Relaxed structures: Cu2ZnSnS4

A uniaxial stress strained Cu2ZnSnS4 along [100]. Positive strain is tensile. The atoms and the rest of the lattice relaxed, so that the only stress is the imposed one.

Cu2ZnSnS4 (I-4), +1.5% uniaxial strain along [100], relaxed in PBE (VASP):
{"group": "C2", "cell": {"a": 7.772, "b": 10.876, "c": 5.439, "beta": 134.41}, "sites": [["Cu", "2a", 0, 0.9998, 0], ["Cu", "2b", 0, 0.7506, 0.5], ["S", "4c", 0.2354, 0.8707, 0.4771], ["S", "4c", 0.2426, 0.1293, 0.0088], ["Sn", "2a", 0, 0.5001, 0], ["Zn", "2b", 0, 0.2495, 0.5]]}

Cu2ZnSnS4 (I-4), +3% uniaxial strain along [100], relaxed in PBE (VASP):
{"group": "C2", "cell": {"a": 7.809, "b": 10.819, "c": 5.408, "beta": 133.82}, "sites": [["Cu", "2a", 0, 0.9997, 0], ["Cu", "2b", 0, 0.7512, 0.5], ["S", "4c", 0.2365, 0.8706, 0.4779], ["S", "4c", 0.2431, 0.1293, 0.0099], ["Sn", "2a", 0, 0.5003, 0], ["Zn", "2b", 0, 0.2488, 0.5]]}

Cu2ZnSnS4 (I-4), +4.5% uniaxial strain along [100], relaxed in PBE (VASP):
{"group": "C2", "cell": {"a": 7.848, "b": 10.759, "c": 5.379, "beta": 133.25}, "sites": [["Cu", "2a", 0, 0.9994, 0], ["Cu", "2b", 0, 0.7518, 0.5], ["S", "4c", 0.2377, 0.8706, 0.4787], ["S", "4c", 0.2437, 0.1294, 0.011], ["Sn", "2a", 0, 0.5005, 0], ["Zn", "2b", 0, 0.2482, 0.5]]}

Cu2ZnSnS4 (I-4), +4.5% uniaxial strain along [100], other dimensions held, relaxed in PBE (VASP):
{"group": "C2", "cell": {"a": 7.912, "b": 10.937, "c": 5.47, "beta": 133.74}, "sites": [["Cu", "2a", 0, 0.0004, 0], ["Cu", "2b", 0, 0.2486, 0.5], ["S", "4c", 0.2377, 0.1291, 0.9956], ["S", "4c", 0.2439, 0.8709, 0.4781], ["Sn", "2a", 0, 0.4997, 0], ["Zn", "2b", 0, 0.7512, 0.5]]}
